Relaxed structures: YSc2Hf3C5N

In YSc2Hf3C5N, every Sc atom was replaced by Al or In. Each began in the structure of YSc2Hf3C5N, and the atoms and the lattice relaxed within its symmetry.

YAl2Hf3C5N (P1), relaxed in PBEsol (VASP):
12
Lattice="1.1107 -2.5625 -4.832 0.8509 -2.7578 4.8876 -5.733 0.0755 0.1523" pbc="T T T"
Hf -1.769 -2.576 -3.186
C -2.735 -3.947 -1.595
C -0.932 -1.31 -1.594
Al 0.842 -2.699 -1.396
C -3.756 -1.33 0
C 0.031 -3.878 0.139
Hf -1.886 -2.63 0.062
Y -3.749 -5.199 0.272
N -2.554 -3.914 1.658
Al 0.704 -2.613 1.763
C -0.981 -1.333 1.788
Hf -1.996 -2.738 3.287

YIn2Hf3C5N (P1), relaxed in PBEsol (VASP):
12
Lattice="1.1198 -2.6427 -4.9755 0.8837 -2.808 5.0198 -5.8939 0.0634 0.1382" pbc="T T T"
Hf -1.844 -2.64 -3.268
C -2.721 -4.031 -1.589
C -1.106 -1.352 -1.565
In 0.922 -2.736 -1.52
C -3.799 -1.288 0.023
C -0.052 -4.11 0.11
Hf -1.952 -2.705 0.074
Y -3.871 -5.352 0.231
N -2.615 -4.013 1.678
C -1.126 -1.357 1.743
In 0.814 -2.704 1.76
Hf -2.043 -2.791 3.372

YAl2Hf3C5N (P1), held on the lattice of YSc2Hf3C5N, relaxed in r2SCAN (VASP):
12
Lattice="0.9586 -2.7042 -4.9752 0.9502 -2.7102 4.9769 -5.7798 0.0022 0.0049" pbc="T T T"
Hf -1.896 -2.696 -3.344
C -2.849 -4.07 -1.757
C -0.956 -1.388 -1.724
Al 0.79 -2.761 -1.443
C -3.819 -1.434 -0.06
C -0.058 -4.003 -0.012
Hf -1.942 -2.73 -0.027
Y -3.85 -5.368 0.061
N -2.612 -4.005 1.59
C -0.983 -1.387 1.737
Al 0.763 -2.552 1.776
Hf -1.969 -2.79 3.24

YAl2Hf3C5N (P1), held on the lattice of YSc2Hf3C5N, relaxed in PBEsol (VASP):
12
Lattice="0.9488 -2.682 -4.9332 0.9424 -2.6862 4.9343 -5.7304 0.0007 0.0037" pbc="T T T"
Hf -1.895 -2.675 -3.31
C -2.84 -4.02 -1.73
C -0.957 -1.375 -1.705
Al 0.827 -2.743 -1.491
C -0.052 -3.967 -0.004
Hf -1.92 -2.696 -0.015
C -3.786 -1.41 -0.039
Y -3.822 -5.329 0.053
N -2.649 -3.972 1.603
Al 0.793 -2.577 1.713
C -0.977 -1.375 1.716
Hf -1.947 -2.75 3.237
